Computed properties of LiScSe2 (P-3m1)

This crystal was built from LiScS2 (P-3m1) by replacing S by Se.

r2SCAN: meta-GGA DFT (VASP), gave the structure
HSE06: hybrid DFT (VASP), at the r2SCAN geometry

Computing times, on virtual CPUs of a shared Intel Xeon server
Method | k-points | One run
r2SCAN (VASP) | 10×10×5 | not given
TASK (GPAW) | 10×10×5 | 70 s on 2 CPUs
rSCAN (GPAW) | 10×10×5 | 56 s on 2 CPUs
r2SCAN0 (VASP) | 5×5×3 | not given
HSE06 (VASP) | 5×5×3 | not given
RPA@r2SCAN (VASP) | n/a | not given
One run is the wall time to compute the 4-atom cell from scratch, at fixed geometry with those k-points, plus any analysis of its bands, orbitals and charges, which differs between methods. Semilocal runs correct the energies, forces and stresses of HSE06 (VASP) for a coarse k-mesh, and a single run's time leaves them out. The RPA's time for a cell covers about twenty starts of its program, on the primitive cell and several k-meshes, which count as one run.

A mobility here is the drift mobility that phonons alone allow, with no impurities, defects or alloy disorder; a Hall mobility can be 0.6 to 2 times that. It is from the Boltzmann equation at the r2SCAN geometry, with bands fitted to a separate HSE06 run and spin–orbit coupling added. The phonons and couplings are PBEsol's, as the program for them takes no meta-GGA. The phonons are adjusted to match the speeds of sound and zone-centre vibrations of r2SCAN (VASP), and PBEsol's permittivity is lowered by a rule tuned to measured ones. In tests with r2SCAN the mobility was 0.7 to 1.2 times the highest measured one for the purest crystals (Si, Ge, GaAs and InP). Across 33 crystals this ratio was typically 1.3, as it was with PBEsol, and between 0.8 and 5 in four cases out of five. A change of under about 10% can be numerical. The HSE06 k-mesh is coarse, which can put its gap about 0.05 eV off.

Property | r2SCAN | HSE06
Band gap (eV) | 1.38 | 1.93
Formation energy (eV/atom) | −1.836 | n/a
Volume per atom (Å³) | 20.64 | n/a
Electron mobility at 300 K (mean over directions), in cm²/(V s) | 40.9 | n/a

In r2SCAN the gap is indirect; the valence edge is mainly Se p; the conduction edge is mainly Sc d. r2SCAN0 typically makes a semiconductor's gap 0.7 eV too wide. The hybrid r2SCAN0 in the program VASP disagrees on the band gap, giving 2.90 eV. PBEsol in the program Quantum ESPRESSO disagrees on the band gap, giving 0.84 eV.

At 0 K, r2SCAN finds no imaginary vibration at the zone centre. The RPA's numerical error is about 5 meV per atom in a crystal with a clear gap and 15 in one without, or at times three times that, so it doesn't resolve smaller differences. In RPA@r2SCAN (VASP), at the r2SCAN geometry, this crystal's formation energy from the elements is −1.808 eV/atom.

data_LiScSe2
_symmetry_space_group_name_H-M 'P-3m1'
_symmetry_Int_Tables_number 164
_cell_length_a 3.827
_cell_length_b 3.827
_cell_length_c 6.51
_cell_angle_alpha 90
_cell_angle_beta 90
_cell_angle_gamma 120
loop_
_atom_site_label
_atom_site_fract_x
_atom_site_fract_y
_atom_site_fract_z
Li1 0 0 0
Se1 0.3333 0.6667 0.2581
Sc1 0 0 0.5